Relaxed structures: La2AuAg3

Hydrostatic pressure was applied to La2AuAg3. The atoms and the lattice relaxed at each pressure.

La2AuAg3 (Pmm2), relaxed in BLYP (VASP):
{"group": "Pmm2", "cell": {"a": 3.905, "b": 4.876, "c": 8.481}, "sites": [["Ag", "1c", 0.5, 0, 0.3293], ["Ag", "1c", 0.5, 0, 0.6592], ["Ag", "1d", 0.5, 0.5, 0.8202], ["Au", "1d", 0.5, 0.5, 0.1553], ["La", "1a", 0, 0, 0.002], ["La", "1b", 0, 0.5, 0.4792]]}

La2AuAg3 (Pmm2), relaxed in r2SCAN+SOC (our DFT code):
{"group": "Pmm2", "cell": {"a": 3.727, "b": 4.766, "c": 8.287}, "sites": [["Ag", "1c", 0.5, 0, 0.3279], ["Ag", "1c", 0.5, 0, 0.6587], ["Ag", "1d", 0.5, 0.5, 0.8214], ["Au", "1d", 0.5, 0.5, 0.156], ["La", "1a", 0, 0, 0.0026], ["La", "1b", 0, 0.5, 0.4786]]}

La2AuAg3 (Pmm2), relaxed in OFR2 (VASP):
{"group": "Pmm2", "cell": {"a": 3.646, "b": 4.735, "c": 8.224}, "sites": [["Ag", "1c", 0.5, 0, 0.3279], ["Ag", "1c", 0.5, 0, 0.6587], ["Ag", "1d", 0.5, 0.5, 0.8211], ["Au", "1d", 0.5, 0.5, 0.1559], ["La", "1a", 0, 0, 0.0004], ["La", "1b", 0, 0.5, 0.4813]]}

La2AuAg3 (Pmm2), relaxed in vdW-DF-cx (SIESTA):
{"group": "Pmm2", "cell": {"a": 3.525, "b": 4.768, "c": 8.263}, "sites": [["Ag", "1c", 0.5, 0, 0.3281], ["Ag", "1c", 0.5, 0, 0.6592], ["Ag", "1d", 0.5, 0.5, 0.8206], ["Au", "1d", 0.5, 0.5, 0.1559], ["La", "1a", 0, 0, 0.9991], ["La", "1b", 0, 0.5, 0.4822]]}

La2AuAg3 (Pmm2), at 1 GPa, relaxed in r2SCAN (our DFT code):
{"group": "Pmm2", "cell": {"a": 3.666, "b": 4.772, "c": 8.285}, "sites": [["Ag", "1c", 0.5, 0, 0.3281], ["Ag", "1c", 0.5, 0, 0.6589], ["Ag", "1d", 0.5, 0.5, 0.8209], ["Au", "1d", 0.5, 0.5, 0.1559], ["La", "1a", 0, 0, 0.0006], ["La", "1b", 0, 0.5, 0.4808]]}

La2AuAg3 (Pmm2), at 1 GPa, relaxed in PBEsol (our DFT code):
{"group": "Pmm2", "cell": {"a": 3.532, "b": 4.746, "c": 8.226}, "sites": [["Ag", "1c", 0.5, 0, 0.3275], ["Ag", "1c", 0.5, 0, 0.6587], ["Ag", "1d", 0.5, 0.5, 0.8213], ["Au", "1d", 0.5, 0.5, 0.1563], ["La", "1a", 0, 0, 0.9992], ["La", "1b", 0, 0.5, 0.4823]]}

La2AuAg3 (Pmm2), at 1 GPa, relaxed in OFR2 (VASP):
{"group": "Pmm2", "cell": {"a": 3.601, "b": 4.73, "c": 8.208}, "sites": [["Ag", "1c", 0.5, 0, 0.3279], ["Ag", "1c", 0.5, 0, 0.6588], ["Ag", "1d", 0.5, 0.5, 0.821], ["Au", "1d", 0.5, 0.5, 0.1559], ["La", "1a", 0, 0, 0.9998], ["La", "1b", 0, 0.5, 0.4818]]}

La2AuAg3 (Pmm2), at 1 GPa, relaxed in HSE06 (our DFT code):
{"group": "Pmm2", "cell": {"a": 3.713, "b": 4.866, "c": 8.179}, "sites": [["Ag", "1c", 0.5, 0, 0.3253], ["Ag", "1c", 0.5, 0, 0.6608], ["Ag", "1d", 0.5, 0.5, 0.8199], ["Au", "1d", 0.5, 0.5, 0.1592], ["La", "1a", 0, 0, 0.0013], ["La", "1b", 0, 0.5, 0.4788]]}

La2AuAg3 (Pmm2), at 1 GPa, relaxed in vdW-DF-cx (SIESTA):
{"group": "Pmm2", "cell": {"a": 3.485, "b": 4.763, "c": 8.253}, "sites": [["Ag", "1c", 0.5, 0, 0.3282], ["Ag", "1c", 0.5, 0, 0.6592], ["Ag", "1d", 0.5, 0.5, 0.8205], ["Au", "1d", 0.5, 0.5, 0.1559], ["La", "1a", 0, 0, 0.999], ["La", "1b", 0, 0.5, 0.4824]]}

La2AuAg3 (Pmm2), at 2 GPa, relaxed in r2SCAN (our DFT code):
{"group": "Pmm2", "cell": {"a": 3.621, "b": 4.765, "c": 8.268}, "sites": [["Ag", "1c", 0.5, 0, 0.3281], ["Ag", "1c", 0.5, 0, 0.6589], ["Ag", "1d", 0.5, 0.5, 0.8208], ["Au", "1d", 0.5, 0.5, 0.1559], ["La", "1a", 0, 0, 0.0001], ["La", "1b", 0, 0.5, 0.4813]]}

La2AuAg3 (Pmm2), at 2 GPa, relaxed in PBEsol (our DFT code):
{"group": "Pmm2", "cell": {"a": 3.488, "b": 4.741, "c": 8.213}, "sites": [["Ag", "1c", 0.5, 0, 0.3275], ["Ag", "1c", 0.5, 0, 0.6588], ["Ag", "1d", 0.5, 0.5, 0.8212], ["Au", "1d", 0.5, 0.5, 0.1563], ["La", "1a", 0, 0, 0.9988], ["La", "1b", 0, 0.5, 0.4828]]}

La2AuAg3 (Pmm2), at 2 GPa, relaxed in OFR2 (VASP):
{"group": "Pmm2", "cell": {"a": 3.554, "b": 4.725, "c": 8.194}, "sites": [["Ag", "1c", 0.5, 0, 0.328], ["Ag", "1c", 0.5, 0, 0.6589], ["Ag", "1d", 0.5, 0.5, 0.8208], ["Au", "1d", 0.5, 0.5, 0.1559], ["La", "1a", 0, 0, 0.9994], ["La", "1b", 0, 0.5, 0.4823]]}

La2AuAg3 (Pmm2), at 2 GPa, relaxed in HSE06 (our DFT code):
{"group": "Pmm2", "cell": {"a": 3.675, "b": 4.852, "c": 8.159}, "sites": [["Ag", "1c", 0.5, 0, 0.3254], ["Ag", "1c", 0.5, 0, 0.6607], ["Ag", "1d", 0.5, 0.5, 0.8198], ["Au", "1d", 0.5, 0.5, 0.159], ["La", "1a", 0, 0, 0.0009], ["La", "1b", 0, 0.5, 0.4794]]}

La2AuAg3 (Pmm2), at 2 GPa, relaxed in vdW-DF-cx (SIESTA):
{"group": "Pmm2", "cell": {"a": 3.445, "b": 4.757, "c": 8.24}, "sites": [["Ag", "1c", 0.5, 0, 0.3282], ["Ag", "1c", 0.5, 0, 0.6592], ["Ag", "1d", 0.5, 0.5, 0.8204], ["Au", "1d", 0.5, 0.5, 0.1559], ["La", "1a", 0, 0, 0.9985], ["La", "1b", 0, 0.5, 0.483]]}

La2AuAg3 (Pmm2), at 3 GPa, relaxed in r2SCAN (our DFT code):
{"group": "Pmm2", "cell": {"a": 3.578, "b": 4.759, "c": 8.253}, "sites": [["Ag", "1c", 0.5, 0, 0.328], ["Ag", "1c", 0.5, 0, 0.659], ["Ag", "1d", 0.5, 0.5, 0.8207], ["Au", "1d", 0.5, 0.5, 0.1559], ["La", "1a", 0, 0, 0.9997], ["La", "1b", 0, 0.5, 0.4818]]}

La2AuAg3 (Pmm2), at 3 GPa, relaxed in PBEsol (our DFT code):
{"group": "Pmm2", "cell": {"a": 3.447, "b": 4.737, "c": 8.201}, "sites": [["Ag", "1c", 0.5, 0, 0.3275], ["Ag", "1c", 0.5, 0, 0.6588], ["Ag", "1d", 0.5, 0.5, 0.8211], ["Au", "1d", 0.5, 0.5, 0.1563], ["La", "1a", 0, 0, 0.9983], ["La", "1b", 0, 0.5, 0.4832]]}

La2AuAg3 (Pmm2), at 3 GPa, relaxed in OFR2 (VASP):
{"group": "Pmm2", "cell": {"a": 3.514, "b": 4.721, "c": 8.182}, "sites": [["Ag", "1c", 0.5, 0, 0.328], ["Ag", "1c", 0.5, 0, 0.659], ["Ag", "1d", 0.5, 0.5, 0.8207], ["Au", "1d", 0.5, 0.5, 0.1559], ["La", "1a", 0, 0, 0.9991], ["La", "1b", 0, 0.5, 0.4825]]}

La2AuAg3 (Pmm2), at 3 GPa, relaxed in HSE06 (our DFT code):
{"group": "Pmm2", "cell": {"a": 3.638, "b": 4.839, "c": 8.141}, "sites": [["Ag", "1c", 0.5, 0, 0.3255], ["Ag", "1c", 0.5, 0, 0.6607], ["Ag", "1d", 0.5, 0.5, 0.8197], ["Au", "1d", 0.5, 0.5, 0.1588], ["La", "1a", 0, 0, 0.0006], ["La", "1b", 0, 0.5, 0.4799]]}

La2AuAg3 (Pmm2), at 3 GPa, relaxed in vdW-DF-cx (SIESTA):
{"group": "Pmm2", "cell": {"a": 3.404, "b": 4.752, "c": 8.232}, "sites": [["Ag", "1c", 0.5, 0, 0.3281], ["Ag", "1c", 0.5, 0, 0.6592], ["Ag", "1d", 0.5, 0.5, 0.8205], ["Au", "1d", 0.5, 0.5, 0.1558], ["La", "1a", 0, 0, 0.998], ["La", "1b", 0, 0.5, 0.4836]]}

La2AuAg3 (Pmm2), at 4 GPa, relaxed in r2SCAN (our DFT code):
{"group": "Pmm2", "cell": {"a": 3.537, "b": 4.754, "c": 8.24}, "sites": [["Ag", "1c", 0.5, 0, 0.328], ["Ag", "1c", 0.5, 0, 0.659], ["Ag", "1d", 0.5, 0.5, 0.8207], ["Au", "1d", 0.5, 0.5, 0.156], ["La", "1a", 0, 0, 0.9993], ["La", "1b", 0, 0.5, 0.4822]]}

La2AuAg3 (Pmm2), at 4 GPa, relaxed in PBEsol (our DFT code):
{"group": "Pmm2", "cell": {"a": 3.407, "b": 4.733, "c": 8.19}, "sites": [["Ag", "1c", 0.5, 0, 0.3274], ["Ag", "1c", 0.5, 0, 0.6589], ["Ag", "1d", 0.5, 0.5, 0.821], ["Au", "1d", 0.5, 0.5, 0.1563], ["La", "1a", 0, 0, 0.9979], ["La", "1b", 0, 0.5, 0.4836]]}

La2AuAg3 (Pmm2), at 4 GPa, relaxed in BLYP (VASP):
{"group": "Pmm2", "cell": {"a": 3.692, "b": 4.849, "c": 8.38}, "sites": [["Ag", "1c", 0.5, 0, 0.329], ["Ag", "1c", 0.5, 0, 0.6598], ["Ag", "1d", 0.5, 0.5, 0.8195], ["Au", "1d", 0.5, 0.5, 0.1557], ["La", "1a", 0, 0, 0.9998], ["La", "1b", 0, 0.5, 0.4813]]}

La2AuAg3 (Pmm2), at 4 GPa, relaxed in r2SCAN+SOC (our DFT code):
{"group": "Pmm2", "cell": {"a": 3.552, "b": 4.744, "c": 8.218}, "sites": [["Ag", "1c", 0.5, 0, 0.3278], ["Ag", "1c", 0.5, 0, 0.659], ["Ag", "1d", 0.5, 0.5, 0.8209], ["Au", "1d", 0.5, 0.5, 0.1562], ["La", "1a", 0, 0, 0.0005], ["La", "1b", 0, 0.5, 0.4809]]}

La2AuAg3 (Pmm2), at 4 GPa, relaxed in OFR2 (VASP):
{"group": "Pmm2", "cell": {"a": 3.473, "b": 4.717, "c": 8.171}, "sites": [["Ag", "1c", 0.5, 0, 0.328], ["Ag", "1c", 0.5, 0, 0.6591], ["Ag", "1d", 0.5, 0.5, 0.8206], ["Au", "1d", 0.5, 0.5, 0.156], ["La", "1a", 0, 0, 0.9987], ["La", "1b", 0, 0.5, 0.4829]]}

La2AuAg3 (Pmm2), at 4 GPa, relaxed in HSE06 (our DFT code):
{"group": "Pmm2", "cell": {"a": 3.601, "b": 4.829, "c": 8.124}, "sites": [["Ag", "1c", 0.5, 0, 0.3256], ["Ag", "1c", 0.5, 0, 0.6606], ["Ag", "1d", 0.5, 0.5, 0.8197], ["Au", "1d", 0.5, 0.5, 0.1587], ["La", "1a", 0, 0, 0.0003], ["La", "1b", 0, 0.5, 0.4803]]}

La2AuAg3 (Pmm2), at 4 GPa, relaxed in vdW-DF-cx (SIESTA):
{"group": "Pmm2", "cell": {"a": 3.364, "b": 4.751, "c": 8.225}, "sites": [["Ag", "1c", 0.5, 0, 0.328], ["Ag", "1c", 0.5, 0, 0.6593], ["Ag", "1d", 0.5, 0.5, 0.8205], ["Au", "1d", 0.5, 0.5, 0.1559], ["La", "1a", 0, 0, 0.9977], ["La", "1b", 0, 0.5, 0.4838]]}
